Relaxed structures: PbCdSTe

Films of PbCdSTe with (11-20) faces were cut to different thicknesses. Each has the bulk's composition, and bare surfaces. Indices refer to the conventional cell of the ordered crystal (R3m). The in-plane lattice was held at the bulk's, and all atoms relaxed.

The (11-20) surface of PbCdSTe (R3m), 4.2 Å film, relaxed in r2SCAN (VASP):
8
Lattice="7.3894 0.0142 0 -2.4508 6.9303 0 0 0 15.0993" pbc="T T F"
Te 1.448 6.501 6.155
Pb 1.056 1.976 6.58
S -1.18 3.667 6.773
Cd 3.632 5.204 7.478
Cd 4.858 1.738 7.621
S 0.046 0.202 8.326
Pb -0.169 5.441 8.519
Te 2.674 3.036 8.944

The (11-20) surface of PbCdSTe (R3m), 4.2 Å film, relaxed in PBEsol (VASP):
8
Lattice="7.2714 0.0006 0 -2.4243 6.8554 0 0 0 15.0993" pbc="T T F"
Te 1.389 6.435 6.165
Pb 1.055 1.928 6.583
S -1.203 3.658 6.742
Cd 3.606 5.118 7.442
Cd 4.818 1.691 7.658
S 0.009 0.23 8.358
Pb -0.158 5.356 8.516
Te 2.601 3.008 8.934

The (11-20) surface of PbCdSTe (R3m), 6.3 Å film, relaxed in r2SCAN (VASP):
12
Lattice="7.3894 0.0142 0 -2.4508 6.9303 0 0 0 17.1986" pbc="T T F"
Te 4.786 0.103 5.924
Pb 0.007 1.664 6.233
S -1.163 4.072 6.524
Cd 3.897 4.947 6.918
S 0.131 0.203 8.599
Cd 4.523 1.025 8.599
Te 2.537 3.112 8.599
Pb -0.024 5.338 8.599
Cd 3.897 4.947 10.28
S -1.163 4.072 10.675
Pb 0.007 1.664 10.966
Te 4.786 0.103 11.275

The (11-20) surface of PbCdSTe (R3m), 6.3 Å film, relaxed in PBEsol (VASP):
12
Lattice="7.2714 0.0006 0 -2.4243 6.8554 0 0 0 17.1986" pbc="T T F"
Te 4.683 0.082 5.956
Pb 0.015 1.656 6.267
S -1.143 4.051 6.516
Cd 3.824 4.886 6.965
S 0.135 0.176 8.599
Cd 4.46 1.006 8.599
Te 2.446 3.037 8.599
Pb 0.013 5.281 8.599
Cd 3.824 4.886 10.234
S -1.143 4.051 10.682
Pb 0.015 1.656 10.931
Te 4.683 0.082 11.242

The (11-20) surface of PbCdSTe (R3m), 8.4 Å film, relaxed in r2SCAN (VASP):
16
Lattice="7.3894 0.0142 0 -2.4508 6.9303 0 0 0 19.2979" pbc="T T F"
Te 1.461 6.48 5.815
Pb 1 2.005 6.246
S 6.044 3.605 6.367
Cd 3.813 5.259 6.931
Cd 4.885 1.607 7.429
S 0.017 0.3 8.073
Pb -0.152 5.299 8.181
Te 2.687 3.222 8.503
Te 1.462 6.687 10.795
Pb 1.073 1.834 11.117
S -1.208 3.765 11.225
Cd 3.659 5.072 11.869
Cd 5.039 1.794 12.367
S 7.269 0.14 12.93
Pb -0.225 5.47 13.052
Te 2.687 3.015 13.483

The (11-20) surface of PbCdSTe (R3m), 8.4 Å film, relaxed in PBEsol (VASP):
16
Lattice="7.2714 0.0006 0 -2.4243 6.8554 0 0 0 19.2979" pbc="T T F"
Te 1.408 6.408 5.96
Pb 1.01 2.032 6.431
S 5.86 3.446 6.558
Cd 3.81 5.23 6.948
Cd 4.758 1.472 7.775
S 0.035 0.325 8.223
Pb -0.154 5.158 8.32
Te 2.661 3.352 8.683
Te 1.449 6.78 10.615
Pb 1.059 1.731 10.978
S -1.177 3.753 11.075
Cd 3.546 4.9 11.523
Cd 5.022 1.802 12.35
S 7.072 0.018 12.74
Pb -0.202 5.46 12.867
Te 2.62 2.981 13.338
